Relaxed structures: Ga2AlN2As

In Ga2AlN2As, every As atom was replaced by P or Sb. Each began in the structure of Ga2AlN2As, and the atoms and the lattice relaxed within its symmetry.

Ga2AlN2As (Imm2), relaxed in r2SCAN (VASP):
{"group": "Imm2", "cell": {"a": 3.44, "b": 3.479, "c": 14.422}, "sites": [["Al", "2a", 0, 0, 0.6384], ["As", "2b", 0, 0.5, 0.7483], ["Ga", "2a", 0, 0, 0.0011], ["Ga", "2a", 0, 0, 0.3576], ["N", "2b", 0, 0.5, 0.073], ["N", "2b", 0, 0.5, 0.4317]]}

Ga2AlN2As (Imm2), relaxed in PBEsol (VASP):
{"group": "Imm2", "cell": {"a": 3.417, "b": 3.453, "c": 14.598}, "sites": [["Al", "2b", 0, 0.5, 0.6375], ["As", "2a", 0, 0, 0.7487], ["Ga", "2b", 0, 0.5, 0.001], ["Ga", "2b", 0, 0.5, 0.3589], ["N", "2a", 0, 0, 0.0725], ["N", "2a", 0, 0, 0.4315]]}

Ga2AlN2P (Imm2), relaxed in PBEsol (VASP):
{"group": "Imm2", "cell": {"a": 3.399, "b": 3.414, "c": 14.218}, "sites": [["Al", "2b", 0, 0.5, 0.6425], ["Ga", "2b", 0, 0.5, 0.0007], ["Ga", "2b", 0, 0.5, 0.3534], ["N", "2a", 0, 0, 0.0748], ["N", "2a", 0, 0, 0.4294], ["P", "2a", 0, 0, 0.7492]]}

Ga2AlN2Sb (Imm2), unstable to distortion according to a learned potential, relaxed in r2SCAN (VASP):
{"group": "Imm2", "cell": {"a": 3.097, "b": 3.213, "c": 21.576}, "sites": [["Al", "2b", 0, 0.5, 0.6102], ["Ga", "2b", 0, 0.5, 0.0072], ["Ga", "2b", 0, 0.5, 0.3982], ["N", "2a", 0, 0, 0.0629], ["N", "2a", 0, 0, 0.4564], ["Sb", "2a", 0, 0, 0.715]]}

Ga2AlN2Sb (Imm2), held on the lattice of Ga2AlN2As, relaxed in r2SCAN (VASP):
{"group": "Imm2", "cell": {"a": 3.441, "b": 3.478, "c": 14.424}, "sites": [["Al", "2b", 0, 0.5, 0.6229], ["Ga", "2b", 0, 0.5, 0.0018], ["Ga", "2b", 0, 0.5, 0.372], ["N", "2a", 0, 0, 0.0674], ["N", "2a", 0, 0, 0.4376], ["Sb", "2a", 0, 0, 0.7483]]}

Ga2AlN2Sb (Imm2), held on the lattice of Ga2AlN2As, relaxed in PBEsol (VASP):
{"group": "Imm2", "cell": {"a": 3.417, "b": 3.453, "c": 14.598}, "sites": [["Al", "2b", 0, 0.5, 0.6221], ["Ga", "2b", 0, 0.5, 0.0019], ["Ga", "2b", 0, 0.5, 0.3731], ["N", "2a", 0, 0, 0.0672], ["N", "2a", 0, 0, 0.437], ["Sb", "2a", 0, 0, 0.7486]]}
